Mo3Ru2Cu3 (P-4m2)

This crystal was built from Mo3Pt2Cu3 (P-4m2; itself made from Mo3Pt by substitution) by replacing Pt by Ru.

Method
The geometry is from r2SCAN (500 eV cutoff) under symmetry constraints. Values from PBEsol follow a separate relaxation.

Computing times, on virtual CPUs of a shared AMD EPYC server
Method | k-points | One run
r2SCAN | 9×9×5 | 74 s on 1 CPU
PBEsol | 9×9×5 | 46 s on 1 CPU
r2SCAN+SOC | 9×9×5 | 1.7 min on 2 CPUs
One run is the wall time to compute the 8-atom cell from scratch, at fixed geometry with those k-points, plus any analysis of its bands, orbitals and charges, which differs between methods.

The resistivity is only the part that phonons cause in a perfect, ordered crystal, by the Boltzmann equation with harmonic phonons and no thermal expansion. In tests, half of 74 compounds measured 1.1 to 2 times r2SCAN's value, or 1.2 to 2.1 times PBEsol's, in part from their defects. A quarter measured more, carbides often several times as much, and a few about a third less than was computed. With a mean free path under about 3 nm a real metal's resistivity begins to saturate. That is left out, and may be why PBEsol puts titanium's and vanadium's about 25% high. The mean over directions is the inverse of the mean conductivity, and is near a polycrystal's value.

Properties
Formation energy (eV/atom): r2SCAN gives 0.204, PBEsol gives 0.203
Volume per atom (Å³): r2SCAN gives 13.67, PBEsol gives 13.45
Resistivity from phonons at 300 K (mean over directions), in μΩ cm: PBEsol gives 75.9
Bulk modulus (GPa): PBEsol gives 250

It has no band gap in r2SCAN, and the states at the Fermi level are mainly Mo d and Ru d. The hybrid HSE06 in a DFT program has no result, as it relaxes the crystal to another structure.

Stability
At 0 K, r2SCAN finds an imaginary vibration in a supercell of 144 atoms, which may only come from too few k-points, though PBEsol finds no imaginary vibration in a supercell of 256 atoms. In r2SCAN it is unstable against its elements.

Structure
data_Mo3Ru2Cu3
_symmetry_space_group_name_H-M 'P-4m2'
_symmetry_Int_Tables_number 115
_cell_length_a 3.832
_cell_length_b 3.832
_cell_length_c 7.449
_cell_angle_alpha 90
_cell_angle_beta 90
_cell_angle_gamma 90
loop_
_atom_site_label
_atom_site_fract_x
_atom_site_fract_y
_atom_site_fract_z
Cu1 0.5 0 0.2556
Cu2 0.5 0.5 0.5
Mo1 0.5 0.5 0
Mo2 0 0.5 0.2548
Ru1 0 0 0
Ru2 0 0 0.5